Relaxed structures: MgSiO3

The amount of N in MgSiO3 was varied, by putting it in place of one O atom (3-fold site) in cells of 40 and 20 atoms. In each cell the atoms and the lattice relaxed.

N substituting for O (3-fold site) in MgSiO3 (C2/c), 4.17% N, spin-polarized, relaxed in PBEsol (VASP):
40
Lattice="-3.0449 -4.3963 -4.9054 -2.995 4.3743 -4.9163 7.0829 -4.3388 -4.8981" pbc="T T T"
Mg 0.549 -3.506 -13.493
O 0.826 -3.603 -11.451
Mg -0.513 -2.094 -11.047
Si 2.313 -3.598 -10.794
N 3.172 -2.149 -10.66
O 2.245 -4.128 -9.209
O -2.742 0.293 -9.207
O -0.084 -2.157 -9.062
O -0.175 -5.201 -8.99
O -5.164 -0.787 -8.998
Si 0.723 -0.788 -8.835
Mg -1.504 -3.521 -8.593
Mg 3.639 -2.26 -8.586
Si 1.316 -5.189 -8.345
Si -3.679 -0.777 -8.347
O 2.214 -0.821 -8.186
O 2.098 -6.57 -8.128
O -2.899 -2.159 -8.133
O 4.837 -4.046 -7.957
O -0.212 0.277 -7.964
O 1.247 -4.682 -6.743
O -3.773 -0.291 -6.742
O 3.973 -2.173 -6.569
O -1.115 2.157 -6.583
O -1.154 -3.557 -6.548
Si 4.759 -3.553 -6.356
Si -0.313 0.782 -6.37
Mg -2.519 -2.063 -6.122
Mg 2.535 -0.849 -6.136
Si 0.334 -3.584 -5.891
O 6.248 -3.5 -5.705
O 1.131 -2.211 -5.688
O 1.175 0.821 -5.716
O 3.827 -4.637 -5.506
O -1.244 -0.293 -5.512
O -2.121 -2.167 -4.12
Si -1.316 -0.796 -3.907
Mg 1.507 -2.285 -3.676
O 0.185 -0.772 -3.287
Mg 0.534 -0.778 -1.235

N substituting for O (3-fold site) in MgSiO3 (C2/c), 8.33% N, spin-polarized, relaxed in PBEsol (VASP):
20
Lattice="-2.0504 -0.0341 4.9014 5.0321 -4.3469 0.0142 5.1309 4.4606 -0.0057" pbc="T T T"
O 3.268 0.296 0.621
O 5.966 -2.094 0.777
O 0.852 -0.777 0.838
Si 6.795 -0.734 0.993
Mg 4.543 -3.484 1.234
Mg 4.654 2.155 1.225
Si 2.342 -0.773 1.48
O 8.3 -0.721 1.609
O 3.122 -2.155 1.69
O 5.871 0.36 1.846
O 2.258 -0.296 3.094
O 4.959 2.209 3.247
O -0.201 0.77 3.27
Si 5.769 0.836 3.451
Mg 3.488 -2.059 3.694
Mg 3.595 3.629 3.66
Si 1.287 0.771 3.929
N 2.155 2.215 4.045
O 7.257 0.911 4.103
O 4.845 -0.262 4.291
